Relaxed structures: GeSi2N4

A uniaxial stress strained GeSi2N4 along [100]. Positive strain is tensile. Indices refer to the conventional cell of the ordered crystal (Pm). On the hexagonal axes of the simpler crystal in which Si and Ge aren't told apart, [100] is of the type <11-20>. The atoms and the rest of the lattice relaxed, so that the only stress is the imposed one.

GeSi2N4 (Pm), +0.5% uniaxial strain along [100], relaxed in PBE (VASP):
{"group": "Pm", "cell": {"a": 7.812, "b": 2.983, "c": 7.825, "beta": 119.86}, "sites": [["Ge", "1a", 0.7697, 0, 0.1712], ["Ge", "1a", 0.8269, 0, 0.598], ["N", "1a", 0.0421, 0, 0.3411], ["N", "1a", 0.3046, 0, 0.9705], ["N", "1a", 0.6544, 0, 0.696], ["N", "1a", 0.6566, 0, 0.3293], ["N", "1b", 0.3254, 0.5, 0.295], ["N", "1b", 0.3322, 0.5, 0.6673], ["N", "1b", 0.7003, 0.5, 0.0175], ["N", "1b", 0.9824, 0.5, 0.6834], ["Si", "1a", 0.4009, 0, 0.2284], ["Si", "1b", 0.1798, 0.5, 0.4102], ["Si", "1b", 0.2384, 0.5, 0.8292], ["Si", "1b", 0.5863, 0.5, 0.7629]]}

GeSi2N4 (Pm), +1% uniaxial strain along [100], relaxed in PBE (VASP):
{"group": "Pm", "cell": {"a": 7.809, "b": 2.981, "c": 7.833, "beta": 119.64}, "sites": [["Ge", "1a", 0.4024, 0, 0.1716], ["Ge", "1a", 0.7708, 0, 0.5972], ["N", "1a", 0.0414, 0, 0.6973], ["N", "1a", 0.2997, 0, 0.3419], ["N", "1a", 0.6656, 0, 0.9701], ["N", "1a", 0.6731, 0, 0.3289], ["N", "1b", 0.3178, 0.5, 0.018], ["N", "1b", 0.3347, 0.5, 0.6676], ["N", "1b", 0.6998, 0.5, 0.6821], ["N", "1b", 0.97, 0.5, 0.2942], ["Si", "1a", 0.8277, 0, 0.2272], ["Si", "1b", 0.1765, 0.5, 0.7642], ["Si", "1b", 0.2306, 0.5, 0.4108], ["Si", "1b", 0.5899, 0.5, 0.8287]]}

GeSi2N4 (Pm), +1.5% uniaxial strain along [100], relaxed in PBE (VASP):
{"group": "Pm", "cell": {"a": 7.807, "b": 2.979, "c": 7.83, "beta": 119.29}, "sites": [["Ge", "1a", 0.4034, 0, 0.1721], ["Ge", "1a", 0.7706, 0, 0.5965], ["N", "1a", 0.0411, 0, 0.6987], ["N", "1a", 0.3004, 0, 0.3428], ["N", "1a", 0.6654, 0, 0.9697], ["N", "1a", 0.6734, 0, 0.3286], ["N", "1b", 0.3184, 0.5, 0.0185], ["N", "1b", 0.3344, 0.5, 0.6679], ["N", "1b", 0.6986, 0.5, 0.6809], ["N", "1b", 0.9703, 0.5, 0.2934], ["Si", "1a", 0.8279, 0, 0.226], ["Si", "1b", 0.1764, 0.5, 0.7654], ["Si", "1b", 0.2308, 0.5, 0.4113], ["Si", "1b", 0.5891, 0.5, 0.8282]]}

GeSi2N4 (Pm), +1.5% uniaxial strain along [100], other dimensions held, relaxed in PBE (VASP):
{"group": "Pm", "cell": {"a": 7.841, "b": 2.986, "c": 7.864, "beta": 119.58}, "sites": [["Ge", "1a", 0.4027, 0, 0.1723], ["Ge", "1a", 0.7714, 0, 0.5971], ["N", "1a", 0.0419, 0, 0.6984], ["N", "1a", 0.2991, 0, 0.3418], ["N", "1a", 0.6656, 0, 0.9696], ["N", "1a", 0.6732, 0, 0.3289], ["N", "1b", 0.3185, 0.5, 0.0185], ["N", "1b", 0.3346, 0.5, 0.6677], ["N", "1b", 0.6994, 0.5, 0.6813], ["N", "1b", 0.9696, 0.5, 0.294], ["Si", "1a", 0.8271, 0, 0.2265], ["Si", "1b", 0.1772, 0.5, 0.7651], ["Si", "1b", 0.23, 0.5, 0.4108], ["Si", "1b", 0.5898, 0.5, 0.8279]]}
